Relaxed structures: NbW3S6Se2

In NbW3S6Se2, one Se atom in 8 (site 2 of 2) was replaced by P or Cl. All runs used one cell of 48 atoms, in which the atoms and the lattice relaxed.

NbW3S6Se2 (P3m1), relaxed in r2SCAN+rVV10+SOC:
{"group": "P3m1", "cell": {"a": 3.242, "c": 25.145}, "sites": [["Nb", "1a", 0, 0, 0.3772], ["S", "1a", 0, 0, 0.1928], ["S", "1a", 0, 0, 0.5619], ["S", "1a", 0, 0, 0.6842], ["S", "1c", "2/3", "1/3", 0.3141], ["S", "1c", "2/3", "1/3", 0.4404], ["S", "1c", "2/3", "1/3", 0.8069], ["Se", "1a", 0, 0, 0.0647], ["Se", "1c", "2/3", "1/3", 0.935], ["W", "1a", 0, 0, 0.8676], ["W", "1c", "2/3", "1/3", 0.1322], ["W", "1c", "2/3", "1/3", 0.623]]}

NbW3S6Se2 (P3m1), relaxed in HSE06+D3(BJ):
{"group": "P3m1", "cell": {"a": 3.186, "c": 24.044}, "sites": [["Nb", "1a", 0, 0, 0.3771], ["S", "1a", 0, 0, 0.1949], ["S", "1a", 0, 0, 0.5593], ["S", "1a", 0, 0, 0.6871], ["S", "1c", "2/3", "1/3", 0.3114], ["S", "1c", "2/3", "1/3", 0.4429], ["S", "1c", "2/3", "1/3", 0.8048], ["Se", "1a", 0, 0, 0.0609], ["Se", "1c", "2/3", "1/3", 0.9388], ["W", "1a", 0, 0, 0.8683], ["W", "1c", "2/3", "1/3", 0.1314], ["W", "1c", "2/3", "1/3", 0.6232]]}

P substituting for Se (site 2 of 2) in NbW3S6Se2 (P3m1), 1 in 8, relaxed in r2SCAN+D3(BJ):
{"group": "P3m1", "cell": {"a": 6.481, "c": 24.805}, "sites": [["Nb", "1c", "2/3", "1/3", 0.6232], ["Nb", "3d", 0.1666, 0.3333, 0.6232], ["P", "1a", 0, 0, 0.0675], ["S", "1a", 0, 0, 0.1938], ["S", "1a", 0, 0, 0.5593], ["S", "1a", 0, 0, 0.687], ["S", "1c", "2/3", "1/3", 0.3141], ["S", "1c", "2/3", "1/3", 0.4378], ["S", "1c", "2/3", "1/3", 0.8082], ["S", "3d", 0, 0.5, 0.687], ["S", "3d", 0, 0.5, 0.5593], ["S", "3d", 0.1666, 0.3333, 0.4377], ["S", "3d", 0.1667, 0.3334, 0.3141], ["S", "3d", 0.1667, 0.3335, 0.8081], ["S", "3d", 0.5009, 0.0019, 0.1918], ["Se", "1c", "2/3", "1/3", 0.9376], ["Se", "3d", 0.0011, 0.5005, 0.0631], ["Se", "3d", 0.1662, 0.3324, 0.9378], ["W", "1a", 0, 0, 0.3759], ["W", "1a", 0, 0, 0.8693], ["W", "1c", "2/3", "1/3", 0.1309], ["W", "3d", 0.0004, 0.5002, 0.8694], ["W", "3d", 0.1636, 0.3272, 0.1311], ["W", "3d", 0.5, 0, 0.3759]]}

P substituting for Se (site 2 of 2) in NbW3S6Se2 (P3m1), 1 in 8, relaxed in rVV10:
{"group": "P3m1", "cell": {"a": 6.575, "c": 25.025}, "sites": [["Nb", "1c", "2/3", "1/3", 0.6229], ["Nb", "3d", 0.1667, 0.3333, 0.6229], ["P", "1a", 0, 0, 0.0675], ["S", "1a", 0, 0, 0.1949], ["S", "1a", 0, 0, 0.5588], ["S", "1a", 0, 0, 0.687], ["S", "1c", "2/3", "1/3", 0.3138], ["S", "1c", "2/3", "1/3", 0.4383], ["S", "1c", "2/3", "1/3", 0.8073], ["S", "3d", 0, 0.5, 0.5588], ["S", "3d", 0.1666, 0.3333, 0.4383], ["S", "3d", 0.1667, 0.3335, 0.3138], ["S", "3d", 0.1667, 0.3335, 0.8072], ["S", "3d", 0.5, 0, 0.687], ["S", "3d", 0.5008, 0.0017, 0.1927], ["Se", "1c", "2/3", "1/3", 0.9378], ["Se", "3d", 0.001, 0.5005, 0.0629], ["Se", "3d", 0.1662, 0.3323, 0.9381], ["W", "1a", 0, 0, 0.3761], ["W", "1a", 0, 0, 0.8688], ["W", "1c", "2/3", "1/3", 0.1316], ["W", "3d", 0.0004, 0.5002, 0.8689], ["W", "3d", 0.1633, 0.3267, 0.1317], ["W", "3d", 0.5, 0, 0.3761]]}

P substituting for Se (site 2 of 2) in NbW3S6Se2 (P3m1), 1 in 8, relaxed in r2SCAN+rVV10+SOC:
{"group": "P3m1", "cell": {"a": 6.487, "c": 24.96}, "sites": [["Nb", "1c", "2/3", "1/3", 0.6231], ["Nb", "3d", 0.1666, 0.3332, 0.6231], ["P", "1a", 0, 0, 0.0677], ["S", "1a", 0, 0, 0.1935], ["S", "1a", 0, 0, 0.5595], ["S", "1a", 0, 0, 0.6867], ["S", "1c", "2/3", "1/3", 0.3143], ["S", "1c", "2/3", "1/3", 0.4374], ["S", "1c", "2/3", "1/3", 0.8086], ["S", "3d", 0, 0.5, 0.6867], ["S", "3d", 0, 0.5, 0.5596], ["S", "3d", 0.1666, 0.3333, 0.4374], ["S", "3d", 0.1667, 0.3334, 0.3143], ["S", "3d", 0.1667, 0.3334, 0.8085], ["S", "3d", 0.5009, 0.0019, 0.1915], ["Se", "1c", "2/3", "1/3", 0.9373], ["Se", "3d", 0.001, 0.5005, 0.0634], ["Se", "3d", 0.1662, 0.3325, 0.9375], ["W", "1a", 0, 0, 0.3758], ["W", "1a", 0, 0, 0.8694], ["W", "1c", "2/3", "1/3", 0.1309], ["W", "3d", 0.0004, 0.5002, 0.8695], ["W", "3d", 0.1637, 0.3274, 0.1312], ["W", "3d", 0.5, 0, 0.3758]]}

P substituting for Se (site 2 of 2) in NbW3S6Se2 (P3m1), 1 in 8, relaxed in HSE06+D3(BJ):
{"group": "P3m1", "cell": {"a": 6.373, "c": 23.842}, "sites": [["Nb", "1c", "2/3", "1/3", 0.6235], ["Nb", "3d", 0.1667, 0.3334, 0.6235], ["P", "1a", 0, 0, 0.0634], ["S", "1a", 0, 0, 0.195], ["S", "1a", 0, 0, 0.5571], ["S", "1a", 0, 0, 0.6897], ["S", "1c", "2/3", "1/3", 0.3109], ["S", "1c", "2/3", "1/3", 0.4398], ["S", "1c", "2/3", "1/3", 0.8069], ["S", "3d", 0.1666, 0.3333, 0.4398], ["S", "3d", 0.1667, 0.3334, 0.311], ["S", "3d", 0.1668, 0.3337, 0.8067], ["S", "3d", 0.5, 0, 0.5571], ["S", "3d", 0.5, 0, 0.6898], ["S", "3d", 0.5008, 0.0016, 0.1935], ["Se", "1c", "2/3", "1/3", 0.9415], ["Se", "3d", 0.001, 0.5005, 0.0595], ["Se", "3d", 0.1658, 0.3315, 0.9418], ["W", "1a", 0, 0, 0.3753], ["W", "1a", 0, 0, 0.8704], ["W", "1c", "2/3", "1/3", 0.1301], ["W", "3d", 0.0006, 0.5003, 0.8707], ["W", "3d", 0.1642, 0.3284, 0.1301], ["W", "3d", 0.5, 0, 0.3753]]}

Cl substituting for Se (site 2 of 2) in NbW3S6Se2 (P3m1), 1 in 8, relaxed in r2SCAN+D3(BJ):
{"group": "P3m1", "cell": {"a": 6.47, "c": 24.924}, "sites": [["Cl", "1a", 0, 0, 0.0658], ["Nb", "1c", "2/3", "1/3", 0.623], ["Nb", "3d", 0.1666, 0.3332, 0.623], ["S", "1a", 0, 0, 0.192], ["S", "1a", 0, 0, 0.5594], ["S", "1a", 0, 0, 0.6866], ["S", "1c", "2/3", "1/3", 0.3152], ["S", "1c", "2/3", "1/3", 0.4386], ["S", "1c", "2/3", "1/3", 0.807], ["S", "3d", 0, 0.5, 0.6866], ["S", "3d", 0, 0.5, 0.5594], ["S", "3d", 0.0033, 0.5016, 0.1932], ["S", "3d", 0.1667, 0.3333, 0.3152], ["S", "3d", 0.1667, 0.3333, 0.4386], ["S", "3d", 0.1667, 0.3334, 0.807], ["Se", "1c", "2/3", "1/3", 0.9362], ["Se", "3d", 0.1665, 0.3329, 0.9363], ["Se", "3d", 0.5006, 0.0012, 0.0633], ["W", "1a", 0, 0, 0.3768], ["W", "1a", 0, 0, 0.8682], ["W", "1c", "2/3", "1/3", 0.1318], ["W", "3d", 0.1689, 0.3379, 0.1319], ["W", "3d", 0.5, 0, 0.3768], ["W", "3d", 0.5, 0, 0.8683]]}

Cl substituting for Se (site 2 of 2) in NbW3S6Se2 (P3m1), 1 in 8, relaxed in rVV10:
{"group": "P3m1", "cell": {"a": 6.561, "c": 25.133}, "sites": [["Cl", "1a", 0, 0, 0.0647], ["Nb", "1c", "2/3", "1/3", 0.6228], ["Nb", "3d", 0.1667, 0.3333, 0.6228], ["S", "1a", 0, 0, 0.1933], ["S", "1a", 0, 0, 0.5589], ["S", "1a", 0, 0, 0.6867], ["S", "1c", "2/3", "1/3", 0.3147], ["S", "1c", "2/3", "1/3", 0.439], ["S", "1c", "2/3", "1/3", 0.8063], ["S", "3d", 0, 0.5, 0.5589], ["S", "3d", 0, 0.5, 0.6867], ["S", "3d", 0.0039, 0.502, 0.1942], ["S", "3d", 0.1666, 0.3333, 0.3147], ["S", "3d", 0.1667, 0.3334, 0.439], ["S", "3d", 0.1667, 0.3334, 0.8063], ["Se", "1c", "2/3", "1/3", 0.9369], ["Se", "3d", 0.1665, 0.333, 0.937], ["Se", "3d", 0.5006, 0.0012, 0.063], ["W", "1a", 0, 0, 0.3768], ["W", "1a", 0, 0, 0.868], ["W", "1c", "2/3", "1/3", 0.1325], ["W", "3d", 0.1679, 0.3358, 0.1325], ["W", "3d", 0.5, 0, 0.3768], ["W", "3d", 0.5, 0, 0.8681]]}

Cl substituting for Se (site 2 of 2) in NbW3S6Se2 (P3m1), 1 in 8, relaxed in r2SCAN+rVV10+SOC:
{"group": "P3m1", "cell": {"a": 6.475, "c": 25.074}, "sites": [["Cl", "1a", 0, 0, 0.0659], ["Nb", "1c", "2/3", "1/3", 0.623], ["Nb", "3d", 0.1665, 0.333, 0.623], ["S", "1a", 0, 0, 0.1918], ["S", "1a", 0, 0, 0.5596], ["S", "1a", 0, 0, 0.6864], ["S", "1c", "2/3", "1/3", 0.3154], ["S", "1c", "2/3", "1/3", 0.4382], ["S", "1c", "2/3", "1/3", 0.8075], ["S", "3d", 0.0001, 0.5, 0.6863], ["S", "3d", 0.0001, 0.5, 0.5597], ["S", "3d", 0.0031, 0.5016, 0.1929], ["S", "3d", 0.1667, 0.3333, 0.3154], ["S", "3d", 0.1667, 0.3333, 0.4382], ["S", "3d", 0.1667, 0.3335, 0.8075], ["Se", "1c", "2/3", "1/3", 0.9361], ["Se", "3d", 0.1665, 0.333, 0.9361], ["Se", "3d", 0.5006, 0.0013, 0.0636], ["W", "1a", 0, 0, 0.3768], ["W", "1a", 0, 0, 0.8684], ["W", "1c", "2/3", "1/3", 0.1318], ["W", "3d", 0.1686, 0.3373, 0.1318], ["W", "3d", 0.5, 0, 0.3767], ["W", "3d", 0.5, 0, 0.8685]]}

Cl substituting for Se (site 2 of 2) in NbW3S6Se2 (P3m1), 1 in 8, relaxed in HSE06+D3(BJ):
{"group": "P3m1", "cell": {"a": 6.361, "c": 23.992}, "sites": [["Cl", "1a", 0, 0, 0.0637], ["Nb", "1c", "2/3", "1/3", 0.6232], ["Nb", "3d", 0.1668, 0.3335, 0.6232], ["S", "1a", 0, 0, 0.1945], ["S", "1a", 0, 0, 0.5573], ["S", "1a", 0, 0, 0.6891], ["S", "1c", "2/3", "1/3", 0.3125], ["S", "1c", "2/3", "1/3", 0.441], ["S", "1c", "2/3", "1/3", 0.8049], ["S", "3d", 0.0034, 0.5017, 0.1953], ["S", "3d", 0.1667, 0.3333, 0.3125], ["S", "3d", "1/6", "1/3", 0.441], ["S", "3d", 0.1668, 0.3335, 0.8049], ["S", "3d", 0.5, 0, 0.5573], ["S", "3d", 0.5, 0, 0.6891], ["Se", "1c", "2/3", "1/3", 0.9393], ["Se", "3d", 0.1663, 0.3327, 0.9394], ["Se", "3d", 0.5006, 0.0013, 0.06], ["W", "1a", 0, 0, 0.3766], ["W", "1a", 0, 0, 0.8686], ["W", "1c", "2/3", "1/3", 0.1314], ["W", "3d", 0, 0.5, 0.8688], ["W", "3d", 0.1685, 0.3369, 0.1313], ["W", "3d", 0.5, 0, 0.3766]]}
